Relaxed structures from a DFT study of SiGe (F-43m) with C on 6.25% of the Si sites (1.5×10²¹ cm⁻³); ordered alloy, periodic array of neutral dopants, at the undoped r2SCAN lattice

They can include metastable forms, forms that only their symmetry keeps from distorting, and reference structures, such as a clean host or a free molecule. Many lattices were held, and may come from another functional.

A doped cell (Ge16Si15C), relaxed in r2SCAN on the undoped crystal's lattice:
{"group": "I-43m", "cell": {"a": 11.094}, "sites": [["C", "2a", 0, 0, 0], ["Ge", "8c", 0.1098, 0.1098, 0.8902], ["Ge", "24g", 0.1247, 0.3723, 0.6277], ["Si", "6b", 0, 0, 0.5], ["Si", "24g", 0.0013, 0.2452, 0.2452]]}
